Crystal record: MgCdZn2Si2O8 (Pm)

MgCdZn2Si2O8 was modelled from CdZnSnO4 (P2/m; itself made from Cd2SnO4 by substitution) by replacing Sn by Si, then replacing 50% of the Cd by Mg in an ordered pattern.

We optimised the atoms and lattice with plane-wave PBEsol in VASP, keeping the symmetry. We then ran the hybrid HSE06 (VASP) on the result. For comparison we relaxed it with the machine-learned potential SevenNet-0+D3(BJ).

Computing times, on virtual CPUs of a shared Intel Xeon server
Method | k-points | One run
PBEsol (VASP) | 5×9×3 | 3.5 min on 1 CPU
r2SCAN (VASP) | 5×9×3 | 2.8 min on 8 CPUs
HSEsol (VASP) | 3×5×2 | 6.3 min on 16 CPUs
HSE06 (VASP) | 3×5×2 | 5.6 min on 16 CPUs
SevenNet-0+D3(BJ) | n/a | under 1 s on 1 CPU
One run is the wall time to compute the 14-atom cell from scratch, at fixed geometry with those k-points, plus any analysis of its bands, orbitals and charges, which differs between methods.

data_MgCdZn2Si2O8
_symmetry_space_group_name_H-M 'Pm'
_symmetry_Int_Tables_number 6
_cell_length_a 5.061
_cell_length_b 2.82
_cell_length_c 9.329
_cell_angle_alpha 90
_cell_angle_beta 91.21
_cell_angle_gamma 90
loop_
_atom_site_label
_atom_site_fract_x
_atom_site_fract_y
_atom_site_fract_z
O1 0.1479 0 0.1847
O2 0.8894 0 0.8271
O3 0.6557 0 0.3203
O4 0.324 0 0.6553
O5 0.2946 0.5 0.4288
O6 0.71 0.5 0.551
O7 0.2245 0.5 0.9734
O8 0.7801 0.5 0.0547
Zn1 0.0343 0.5 0.6763
Zn2 0.9534 0.5 0.3156
Mg1 0.4462 0.5 0.1896
Cd1 0.5395 0.5 0.8225
Si1 0.004 0 0.0106
Si2 0.4965 0 0.4901

Property | Method and value
Band gap (eV) | PBEsol gives 2.27, HSE06 gives 4.08
Formation energy (eV/atom) | PBEsol gives −2.122, SevenNet-0+D3(BJ) gives −2.110
Volume per atom (Å³) | PBEsol gives 9.51, SevenNet-0+D3(BJ) gives 9.55
Mean static permittivity | PBEsol gives 14.5

In PBEsol the gap is direct; the valence edge is mainly O p. mBEEF in the program VASP has no result, as its relaxation didn't settle in 14 steps.

At 0 K, PBEsol finds no imaginary vibration at the zone centre. Its PBEsol energy of mixing from CdZnSiO4 and MgZnSiO4 in the P2/m structure is +7 meV/atom.